Relaxed structures: MgRh2Bi4

Films of MgRh2Bi4 with (10-11) faces were cut to different thicknesses. Each has the bulk's composition, and bare surfaces. Indices refer to the conventional cell of the ordered crystal (R-3m). The in-plane lattice was held at the bulk's, and all atoms relaxed.

The (10-11) surface of MgRh2Bi4 (R-3m), 3.9 Å film, relaxed in r2SCAN:
7
Lattice="10.0036 0.0318 0 -1.0366 4.4028 0 0 0 16.0109" pbc="T T F"
Bi 3.579 0.843 6.957
Bi 6.714 3.904 6.96
Rh 6.09 1.434 7.909
Mg 8.96 2.109 8.005
Rh 1.825 2.753 8.102
Bi 1.201 0.283 9.051
Bi 4.337 3.344 9.054

The (10-11) surface of MgRh2Bi4 (R-3m), 3.9 Å film, relaxed in PBEsol:
7
Lattice="9.8377 -0.0049 0 -1.0355 4.3982 0 0 0 16.0109" pbc="T T F"
Bi 6.592 3.873 6.931
Bi 3.489 0.821 6.966
Rh 5.995 1.411 7.881
Mg 8.803 2.073 8.005
Rh 1.774 2.739 8.13
Bi 4.28 3.329 9.045
Bi 1.177 0.277 9.08

The (10-11) surface of MgRh2Bi4 (R-3m), 7.7 Å film, relaxed in r2SCAN:
14
Lattice="10.0036 0.0318 0 -1.0366 4.4028 0 0 0 19.8833" pbc="T T F"
Bi 6.952 3.96 6.605
Bi 3.255 0.766 7.262
Rh 6.257 1.473 7.742
Mg 9.038 2.128 7.844
Rh 1.751 2.736 8.512
Bi 4.563 3.398 8.697
Bi 0.841 0.198 9.442
Bi 7.067 1.664 10.442
Bi 2.308 2.867 11.186
Rh 5.12 3.529 11.371
Mg 7.837 4.169 12.039
Rh 1.651 0.389 12.142
Bi 4.653 1.096 12.621
Bi -0.081 2.304 13.279

The (10-11) surface of MgRh2Bi4 (R-3m), 7.7 Å film, relaxed in PBEsol:
14
Lattice="9.8377 -0.0049 0 -1.0355 4.3982 0 0 0 19.8833" pbc="T T F"
Bi 6.805 3.923 6.607
Bi 3.201 0.754 7.295
Rh 6.137 1.445 7.702
Mg 8.918 2.1 7.797
Rh 1.697 2.72 8.51
Bi 4.486 3.377 8.715
Bi 0.801 0.189 9.484
Bi 6.969 1.641 10.399
Bi 2.248 2.85 11.168
Rh 5.038 3.507 11.373
Mg 7.654 4.123 12.087
Rh 1.633 0.385 12.182
Bi 4.569 1.076 12.589
Bi -0.07 2.304 13.276

The (10-11) surface of MgRh2Bi4 (R-3m), 11.6 Å film, relaxed in r2SCAN:
21
Lattice="10.0036 0.0318 0 -1.0366 4.4028 0 0 0 23.7557" pbc="T T F"
Bi 6.866 3.94 6.703
Bi 3.378 0.795 7.269
Rh 6.274 1.477 7.752
Mg 9.069 2.135 7.848
Rh 1.751 2.736 8.459
Bi 4.568 3.399 8.884
Bi 0.876 0.206 9.379
Bi 7.147 1.683 10.401
Bi 2.18 2.837 11.2
Rh 5.358 3.585 11.565
Mg 7.915 4.187 11.878
Rh 1.506 0.355 12.19
Bi 4.684 1.103 12.556
Bi -0.283 2.257 13.354
Bi 5.988 3.733 14.377
Bi 2.296 0.54 14.872
Rh 5.113 1.204 15.296
Mg 7.798 1.836 15.908
Rh 0.59 2.462 16.003
Bi 3.486 3.144 16.486
Bi 10.002 0.031 17.052

The (10-11) surface of MgRh2Bi4 (R-3m), 11.6 Å film, relaxed in PBEsol:
21
Lattice="9.8377 -0.0049 0 -1.0355 4.3982 0 0 0 23.7557" pbc="T T F"
Bi 6.72 3.903 6.695
Bi 3.312 0.78 7.273
Rh 6.15 1.448 7.72
Mg 8.94 2.105 7.802
Rh 1.717 2.725 8.461
Bi 4.477 3.375 8.883
Bi 0.856 0.202 9.412
Bi 7.017 1.652 10.374
Bi 2.147 2.826 11.193
Rh 5.223 3.551 11.545
Mg 7.769 4.15 11.878
Rh 1.512 0.356 12.211
Bi 4.589 1.08 12.563
Bi -0.281 2.255 13.381
Bi 5.879 3.705 14.343
Bi 2.259 0.532 14.872
Rh 5.019 1.182 15.295
Mg 7.633 1.797 15.954
Rh 0.586 2.459 16.036
Bi 3.424 3.127 16.483
Bi 0.015 0.004 17.06
